Sr2CoAuO (P4/mmm)

This crystal was modelled from Sr2CoAuN (P4/mmm) by replacing N by O.

r2SCAN: meta-GGA DFT (our DFT code), gave the structure
PBEsol: plane-wave DFT (our DFT code), relaxed for itself
LDA: plane-wave DFT (VASP), relaxed for itself

Computing times, on virtual CPUs of a shared Intel Xeon server
Method | k-points | One run
r2SCAN (our DFT code) | 7×7×11 | 56 s on 2 CPUs
PBEsol (our DFT code) | 7×7×11 | 73 s on 1 CPU
LDA (VASP) | 7×7×11 | not given
r2SCAN+SOC (VASP) | 7×7×11 | not given
r2SCAN (our DFT code, second run) | 7×7×11 | 69 s on 1 CPU
PBEsol+DMFT (w2dynamics) | 10×6×6 | not given
One run is the wall time to compute the 5-atom cell from scratch, at fixed geometry with those k-points, plus any analysis of its bands, orbitals and charges, which differs between methods. DMFT's k-points and times are for primitive cells, which can have fewer atoms, and one run covers its bands and all the iterations of its loop.

r2SCAN tends to overstate a metal's moments. Bulk Sr2CoAuO was computed with parallel spins. At its relaxed geometry under PBEsol, one antiparallel start ends within 15 meV per magnetic atom, so the true order is left open. That test may not hold for r2SCAN, which finds much larger moments.

The crystal is tetragonal (P4/mmm). Its primitive cell in JSON:
{"lattice_angstrom": [[5.2949, 0.0, 0.0], [0.0, 5.2949, 0.0], [0.0, 0.0, 3.6678]], "species": ["O", "Co", "Sr", "Sr", "Au"], "fractional": [[0.0, 0.0, 0.5], [0.0, 0.0, 0.0], [0.0, 0.5, 0.5], [0.5, 0.0, 0.5], [0.5, 0.5, 0.0]]}

Property | r2SCAN | PBEsol | LDA
Formation energy (eV/atom) | −1.100 | −1.049 | −1.210
Spin moment per atom (μB) | 0.20 | 0.16 | 0.14
Volume per atom (Å³) | 20.57 | 19.78 | 19.09
Bulk modulus (GPa) | n/a | 71 | n/a

It has no band gap in r2SCAN, and the states at the Fermi level are mainly Co d and Sr s. The hybrid HSE06 in our DFT code has no result, as its electronic state failed the program's own checks. The hybrid HSE06 in the program VASP has no result, as it failed a test of convergence. Dynamical mean-field theory (PBEsol+DMFT in w2dynamics; U = 8.1 eV and J = 0.88 eV on Co d; a static U of 8 eV on O p) describes the paramagnet at 600 K. Such results depend on U and J, and some true Mott insulators stay metals. The paramagnet is a metal whose quasiparticles are damped, so its mass enhancement is rough. It has a mass enhancement of 9.3 and unscreened d moments of up to 1.2 μB.

At 0 K, r2SCAN finds no imaginary vibration at the zone centre.